Relaxed structures: Pd3PtGe2

In Pd3PtGe2, one Ge atom in 8 was replaced by Si, Sb or Bi. All runs used one cell of 24 atoms, in which the atoms and the lattice relaxed.

Pd3PtGe2 (C2/c), relaxed in PBEsol:
{"group": "C2/c", "cell": {"a": 7.598, "b": 12.762, "c": 5.377, "beta": 134.94}, "sites": [["Ge", "8f", 0.2498, 0.1193, 0.7515], ["Pd", "4e", 0, 0.2499, 0.25], ["Pd", "8f", 0.25, 0.0681, 0.2567], ["Pt", "4e", 0, 0.2502, 0.75]]}

Si substituting for Ge in Pd3PtGe2 (C2/c), 1 in 8, relaxed in PBEsol:
24
Lattice="2.6882 6.3608 2.6909 -2.6901 6.3602 -2.6874 -5.3608 0.0023 5.3607" pbc="T T T"
Pd -2.69 6.37 -1.352
Pd -1.32 2.316 -0.001
Ge -1.337 4.7 -0.007
Pd -1.383 8.784 -0.001
Pt -5.365 6.322 1.336
Pd -2.676 6.369 1.336
Pt 0.013 6.337 1.351
Pd -1.281 10.409 2.582
Ge -1.356 1.657 2.683
Pd -4.039 2.299 2.677
Pd -1.305 4.047 2.673
Ge -4.023 4.688 2.686
Si 1.332 4.763 2.688
Ge -1.32 8.02 2.689
Pd -3.992 8.653 2.674
Ge -4.023 11.038 2.687
Pd -2.674 6.35 4.027
Pt 0.018 6.318 4.022
Pt -5.363 6.365 4.024
Ge -4.002 1.665 5.354
Ge -4.023 8.028 5.368
Pd -4.193 10.416 5.379
Pd -3.985 4.053 5.464
Pd -2.678 6.353 6.718

Si substituting for Ge in Pd3PtGe2 (C2/c), 1 in 8, relaxed in r2SCAN:
24
Lattice="2.7153 6.3815 2.7113 -2.7148 6.3816 -2.712 -5.4093 -0.0005 5.4026" pbc="T T T"
Pd -2.714 6.388 -1.366
Pd -1.33 2.339 -0.004
Ge -1.342 4.731 -0.011
Pd -1.402 8.835 -0.007
Pt -5.413 6.343 1.344
Pd -2.697 6.395 1.344
Pt 0.017 6.345 1.361
Pd -1.285 10.425 2.599
Ge -1.377 1.644 2.703
Pd -4.081 2.327 2.701
Pd -1.33 4.042 2.694
Ge -4.062 4.725 2.705
Si 1.344 4.791 2.709
Ge -1.315 8.027 2.708
Pd -4.027 8.699 2.694
Ge -4.048 11.091 2.703
Pt 0.023 6.332 4.052
Pt -5.41 6.385 4.054
Pd -2.694 6.377 4.058
Ge -4.029 1.649 5.396
Ge -4.068 8.034 5.413
Pd -4.239 10.43 5.415
Pd -4.011 4.046 5.498
Pd -2.7 6.368 6.77

Sb substituting for Ge in Pd3PtGe2 (C2/c), 1 in 8, relaxed in PBEsol:
24
Lattice="3.004 6.5438 2.9947 -2.5093 6.1298 -2.5064 -5.3752 -0.0028 5.3627" pbc="T T T"
Pd -2.489 6.075 -1.145
Pd -1.478 8.42 -0.093
Pd -1.245 2.254 0.056
Ge -0.991 4.684 0.336
Pd -3.586 3.916 0.416
Sb -0.81 10.771 0.544
Pt -5.19 6.074 1.525
Pd -2.451 6.363 1.589
Pt 0.262 6.556 1.603
Ge -1.444 1.674 2.652
Pd -4.058 2.211 2.691
Pd -3.882 8.551 2.791
Pd -1.2 4.097 2.912
Ge -1.155 8.15 2.924
Ge -3.744 4.64 2.982
Ge -3.512 10.913 3.172
Pt -5.125 6.381 4.259
Pd -2.415 6.406 4.291
Pt 0.276 6.512 4.308
Ge -4.057 1.677 5.274
Pd -3.769 4.097 5.534
Ge -3.774 8.135 5.555
Pd -3.338 10.464 6.061
Pd -2.396 6.483 6.982

Sb substituting for Ge in Pd3PtGe2 (C2/c), 1 in 8, relaxed in r2SCAN:
24
Lattice="2.9641 6.5431 2.9359 -2.5928 6.2454 -2.594 -5.4323 -0.0119 5.4062" pbc="T T T"
Pd -2.577 6.159 -1.225
Pd -1.581 8.519 -0.178
Pd -1.249 2.307 0.053
Ge -1.084 4.746 0.233
Sb -0.973 10.913 0.374
Pt -5.301 6.185 1.471
Pd -2.54 6.433 1.528
Pt 0.197 6.559 1.538
Ge -1.45 1.656 2.694
Pd -4.07 2.275 2.75
Pd -3.934 8.685 2.786
Pd -1.315 4.092 2.854
Ge -3.869 4.725 2.917
Ge -1.19 8.16 2.879
Ge -3.684 11.076 3.031
Pd -0.735 10.507 3.29
Pt -5.242 6.448 4.221
Pd -2.507 6.456 4.249
Pt 0.21 6.535 4.266
Ge -4.079 1.651 5.34
Pd -3.88 4.087 5.468
Ge -3.884 8.142 5.557
Pd -3.509 10.504 5.924
Pd -2.488 6.501 6.958

Bi substituting for Ge in Pd3PtGe2 (C2/c), 1 in 8, relaxed in PBEsol:
24
Lattice="3.0168 6.5777 3.0069 -2.5113 6.1526 -2.5055 -5.4007 -0.0018 5.3849" pbc="T T T"
Pd -2.488 6.044 -1.131
Pd -1.578 8.393 -0.19
Pd -1.197 2.272 0.105
Ge -0.948 4.743 0.387
Pd -3.505 3.921 0.51
Bi -0.801 10.736 0.566
Pt -5.22 6.05 1.523
Pd -2.459 6.413 1.611
Pt 0.251 6.728 1.599
Ge -1.477 1.655 2.674
Pd -4.046 2.216 2.737
Pd -3.894 8.595 2.817
Pd -1.273 4.096 2.909
Ge -3.766 4.673 2.989
Ge -1.194 8.223 2.983
Pd -6.281 3.931 3.17
Ge -3.541 10.975 3.162
Pt -5.138 6.429 4.281
Pd -2.43 6.427 4.309
Pt 0.263 6.586 4.308
Ge -4.074 1.648 5.271
Pd -3.812 4.089 5.478
Ge -3.746 8.204 5.551
Pd -2.424 6.538 7.002

Bi substituting for Ge in Pd3PtGe2 (C2/c), 1 in 8, relaxed in r2SCAN:
24
Lattice="3.0147 6.597 2.9871 -2.5815 6.2443 -2.5782 -5.4347 -0.0097 5.4044" pbc="T T T"
Pd -2.557 6.117 -1.197
Pd -1.642 8.478 -0.236
Pd -1.185 2.323 0.115
Ge -1.008 4.803 0.313
Bi -0.912 10.873 0.442
Pd -3.566 3.952 0.454
Pt -5.306 6.126 1.467
Pd -2.521 6.471 1.566
Pt 0.215 6.743 1.559
Ge -1.474 1.639 2.705
Pd -4.049 2.267 2.774
Pd -3.904 8.721 2.823
Pd -1.351 4.092 2.868
Ge -3.856 4.739 2.932
Ge -1.206 8.247 2.951
Pd -6.38 3.954 3.116
Ge -3.655 11.129 3.052
Pt -5.213 6.487 4.241
Pd -2.484 6.471 4.278
Pt 0.237 6.633 4.29
Ge -4.074 1.629 5.316
Pd -3.876 4.083 5.424
Ge -3.816 8.223 5.544
Pd -2.463 6.586 6.989
